Relaxed structures: Sb3Te2

In Sb3Te2, a fraction x of the Te atoms was replaced by Se. Every composition used one cell of 10 atoms with 4 of these sites, and the atoms and the lattice relaxed.

Sb3Te2 (C2/m), relaxed in r2SCAN (VASP):
{"group": "C2/m", "cell": {"a": 7.491, "b": 4.297, "c": 10.575, "beta": 108.62}, "sites": [["Sb", "2a", 0, 0, 0], ["Sb", "4i", 0.2046, 0, 0.578], ["Te", "4i", 0.0895, 0.5, 0.819]]}

Sb3Te2 (C2/m), relaxed in PBEsol (VASP):
{"group": "C2/m", "cell": {"a": 7.43, "b": 4.231, "c": 10.178, "beta": 107.52}, "sites": [["Sb", "2a", 0, 0, 0], ["Sb", "4i", 0.2027, 0, 0.5827], ["Te", "4i", 0.0936, 0.5, 0.8115]]}

Sb3Te2 (C2/m), relaxed in SG4 (VASP):
{"group": "C2/m", "cell": {"a": 7.339, "b": 4.174, "c": 10.155, "beta": 106.64}, "sites": [["Sb", "2a", 0, 0, 0], ["Sb", "4i", 0.201, 0, 0.584], ["Te", "4i", 0.0959, 0.5, 0.8101]]}

Sb6Te3Se (Pm), relaxed in PBEsol (VASP):
{"group": "Pm", "cell": {"a": 7.341, "b": 4.193, "c": 10.087, "beta": 107.36}, "sites": [["Sb", "1a", 0.0039, 0, 0.9897], ["Sb", "1a", 0.1999, 0, 0.5903], ["Sb", "1a", 0.7974, 0, 0.4152], ["Sb", "1b", 0.3011, 0.5, 0.4255], ["Sb", "1b", 0.4889, 0.5, 0.9957], ["Sb", "1b", 0.7103, 0.5, 0.5874], ["Se", "1b", 0.098, 0.5, 0.8211], ["Te", "1a", 0.4048, 0, 0.1897], ["Te", "1a", 0.592, 0, 0.8076], ["Te", "1b", 0.9037, 0.5, 0.1778]]}

Sb6Te3Se (Pm), relaxed in SG4 (VASP) (doubtful: the cells may differ in a second way, such as a distortion that only some of them made, so their differences needn't come from the stated change):
{"group": "Pm", "cell": {"a": 7.11, "b": 4.133, "c": 10.086, "beta": 103.19}, "sites": [["Sb", "1a", 0.0047, 0, 0.9864], ["Sb", "1a", 0.1879, 0, 0.5945], ["Sb", "1a", 0.8058, 0, 0.4104], ["Sb", "1b", 0.3059, 0.5, 0.4286], ["Sb", "1b", 0.4932, 0.5, 0.9993], ["Sb", "1b", 0.7016, 0.5, 0.5847], ["Se", "1b", 0.1103, 0.5, 0.8207], ["Te", "1a", 0.3926, 0, 0.191], ["Te", "1a", 0.6016, 0, 0.8068], ["Te", "1b", 0.8964, 0.5, 0.1778]]}

Sb3TeSe (P2/m), relaxed in PBEsol (VASP) (doubtful: the cells may differ in a second way, such as a distortion that only some of them made, so their differences needn't come from the stated change):
{"group": "P2/m", "cell": {"a": 7.146, "b": 4.12, "c": 10.082, "beta": 104.64}, "sites": [["Sb", "1a", 0, 0, 0], ["Sb", "1e", 0.5, 0.5, 0], ["Sb", "2m", 0.1934, 0, 0.5969], ["Sb", "2n", 0.2978, 0.5, 0.4266], ["Se", "2n", 0.1093, 0.5, 0.8344], ["Te", "2m", 0.4002, 0, 0.1938]]}

Sb3TeSe (P2/m), relaxed in SG4 (VASP) (doubtful: the cells may differ in a second way, such as a distortion that only some of them made, so their differences needn't come from the stated change):
{"group": "P2/m", "cell": {"a": 7.048, "b": 4.088, "c": 10.0, "beta": 103.33}, "sites": [["Sb", "1a", 0, 0, 0], ["Sb", "1e", 0.5, 0.5, 0], ["Sb", "2m", 0.1884, 0, 0.6009], ["Sb", "2n", 0.2978, 0.5, 0.4273], ["Se", "2n", 0.1114, 0.5, 0.8323], ["Te", "2m", 0.3965, 0, 0.1959]]}

Sb6TeSe3 (Pm), relaxed in PBEsol (VASP):
{"group": "Pm", "cell": {"a": 7.166, "b": 4.126, "c": 9.899, "beta": 107.45}, "sites": [["Sb", "1a", 0.211, 0, 0.6002], ["Sb", "1a", 0.8033, 0, 0.4176], ["Sb", "1a", 0.9903, 0, 0.9936], ["Sb", "1b", 0.2931, 0.5, 0.4217], ["Sb", "1b", 0.5022, 0.5, 0.9904], ["Sb", "1b", 0.7051, 0.5, 0.5881], ["Se", "1a", 0.5919, 0, 0.8133], ["Se", "1b", 0.0978, 0.5, 0.8241], ["Se", "1b", 0.899, 0.5, 0.1661], ["Te", "1a", 0.4062, 0, 0.185]]}

Sb6TeSe3 (Pm), relaxed in SG4 (VASP):
{"group": "Pm", "cell": {"a": 7.069, "b": 4.072, "c": 9.88, "beta": 106.24}, "sites": [["Sb", "1a", 0.2083, 0, 0.6038], ["Sb", "1a", 0.807, 0, 0.4143], ["Sb", "1a", 0.9903, 0, 0.9947], ["Sb", "1b", 0.294, 0.5, 0.4222], ["Sb", "1b", 0.5015, 0.5, 0.9895], ["Sb", "1b", 0.7039, 0.5, 0.5868], ["Se", "1a", 0.5949, 0, 0.8118], ["Se", "1b", 0.1009, 0.5, 0.8234], ["Se", "1b", 0.8961, 0.5, 0.167], ["Te", "1a", 0.4029, 0, 0.1864]]}

Sb3Se2 (C2/m), relaxed in r2SCAN (VASP):
{"group": "C2/m", "cell": {"a": 7.156, "b": 4.143, "c": 10.194, "beta": 109.11}, "sites": [["Sb", "2a", 0, 0, 0], ["Sb", "4i", 0.2087, 0, 0.5841], ["Se", "4i", 0.0909, 0.5, 0.831]]}

Sb3Se2 (C2/m), relaxed in PBEsol (VASP):
{"group": "C2/m", "cell": {"a": 7.093, "b": 4.108, "c": 9.76, "beta": 108.08}, "sites": [["Sb", "2a", 0, 0, 0], ["Sb", "4i", 0.2074, 0, 0.5892], ["Se", "4i", 0.0938, 0.5, 0.8232]]}

Sb3Se2 (C2/m), relaxed in SG4 (VASP):
{"group": "C2/m", "cell": {"a": 7.027, "b": 4.071, "c": 9.719, "beta": 107.54}, "sites": [["Sb", "2a", 0, 0, 0], ["Sb", "4i", 0.2068, 0, 0.5905], ["Se", "4i", 0.0951, 0.5, 0.8221]]}
